Relaxed structures: CrMoN2

The amount of Mn in CrMoN2 was varied, by putting it in place of one Cr atom (site 1 of 2) in cells of 32 and 16 atoms. In each cell the atoms and the lattice relaxed.

CrMoN2 (P3m1), relaxed in LDA (VASP):
{"group": "P3m1", "cell": {"a": 2.746, "c": 10.695}, "sites": [["Cr", "1a", 0, 0, 0.5086], ["Cr", "1a", 0, 0, 0.7402], ["Mo", "1a", 0, 0, 0.2597], ["Mo", "1a", 0, 0, 0.9915], ["N", "1b", "1/3", "2/3", 0.1308], ["N", "1b", "1/3", "2/3", 0.3889], ["N", "1c", "2/3", "1/3", 0.6241], ["N", "1c", "2/3", "1/3", 0.8562]]}

Mn substituting for Cr (site 1 of 2) in CrMoN2 (P3m1), 12.5% Mn, relaxed in LDA (VASP) (doubtful):
{"group": "P3m1", "cell": {"a": 5.492, "c": 10.686}, "sites": [["Cr", "1a", 0, 0, 0.5106], ["Cr", "3d", 0.0037, 0.5018, 0.5091], ["Cr", "3d", 0.5001, 0.0002, 0.7404], ["Mn", "1a", 0, 0, 0.7405], ["Mo", "1a", 0, 0, 0.2599], ["Mo", "1a", 0, 0, 0.9912], ["Mo", "3d", 0.0008, 0.5004, 0.9913], ["Mo", "3d", 0.5, 0, 0.2597], ["N", "1b", "1/3", "2/3", 0.6252], ["N", "1b", "1/3", "2/3", 0.8558], ["N", "1c", "2/3", "1/3", 0.1304], ["N", "1c", "2/3", "1/3", 0.3888], ["N", "3d", 0.1665, 0.3331, 0.3885], ["N", "3d", 0.1666, 0.3332, 0.1308], ["N", "3d", 0.3343, 0.1672, 0.8566], ["N", "3d", 0.335, 0.1675, 0.6227]]}

Mn substituting for Cr (site 1 of 2) in CrMoN2 (P3m1), 25% Mn, spin-polarized, relaxed in LDA (VASP):
16
Lattice="2.7509 0 0 -1.3755 2.3824 0 0 0.0002 21.3383" pbc="T T T"
N -0.012 1.592 1.412
Mo 2.739 0.003 2.793
N -0.012 1.592 4.159
Cr 2.739 0.004 5.468
N 1.364 0.798 6.66
Mn 2.739 0.004 7.91
N 1.364 0.798 9.164
Mo 2.739 0.004 10.568
N -0.012 1.592 12.078
Mo 2.739 0.004 13.443
N -0.012 1.592 14.826
Cr 2.739 0.004 16.101
N 1.364 0.798 17.337
Cr 2.739 0.004 18.578
N 1.364 0.798 19.816
Mo 2.739 0.004 21.267
